Trigonal B4NP3 from first principles

B4NP3 was derived from In4NP3 (P3m1; itself made from InP by substitution) by replacing In by B.

Structure relaxed by r2SCAN in our DFT code. Also run on that structure: the hybrid HSE06 (our DFT code). Relaxed separately: PBEsol (our DFT code).

Computing times, on virtual CPUs of a shared AMD EPYC server
Method | k-points | One run
r2SCAN (our DFT code) | 9×9×2 | 14 s on 1 CPU
r2SCAN (VASP) | 9×9×2 | not given
PBEsol (our DFT code) | 9×9×2 | 6.8 s on 1 CPU
r2SCAN+rVV10 (our DFT code) | 9×9×2 | 7.1 s on 1 CPU
B1WC (VASP) | 5×5×1 | not given
HSE06 (our DFT code) | 7×7×2 | 30 s on 1 CPU
One run is the wall time to compute the 8-atom cell from scratch, at fixed geometry with those k-points, plus any analysis of its bands, orbitals and charges, which differs between methods. Semilocal runs correct the energies, forces and stresses of HSE06 (our DFT code) for a coarse k-mesh, and a single run's time leaves them out.

A machine-learned potential finds that this structure, once disturbed, distorts and gains at least 106 meV per atom. The formation energy's elemental references include orthorhombic P. The hardness isn't simulated, but is estimated as 0.151 times the shear modulus, by Teter's empirical rule. In tests on known covalent crystals, that was typically within 20% of the measured hardness, and at times 50% off. It leaves out the hardening of real samples by alloying, dopants and other defects. The HSE06 k-mesh is coarse, which can put its gap about 0.1 eV off.

The crystal is trigonal (P3m1). Its primitive cell in POSCAR format:
B4NP3
1.0
3.062 0 0
-1.531 2.6517 0
0 0 10.1384
N P B
1 3 4
Direct
0.3333 0.6667 0.6812
0.6667 0.3333 0.4498
0.3333 0.6667 0.1882
0.6667 0.3333 0.9259
0.6667 0.3333 0.2563
0.3333 0.6667 0.994
0.6667 0.3333 0.7318
0.3333 0.6667 0.5229

Property | r2SCAN | HSE06 | PBEsol
Band gap (eV) | 0.72 | 1.38 | 0.45
Formation energy (eV/atom) | −0.298 | n/a | −0.296
Volume per atom (Å³) | 10.29 | n/a | 10.17
Bulk modulus (GPa) | n/a | n/a | 190
Vickers hardness estimate (GPa) | n/a | n/a | 21.2

In r2SCAN the gap is direct; the valence edge is mainly B p and P p; the conduction edge is mainly B s, B p and N s. The machine-learned potential MACE-MPA-0 disagrees on the Vickers hardness estimate, giving 14.3 GPa.

At 0 K, PBEsol finds no imaginary vibration at the zone centre.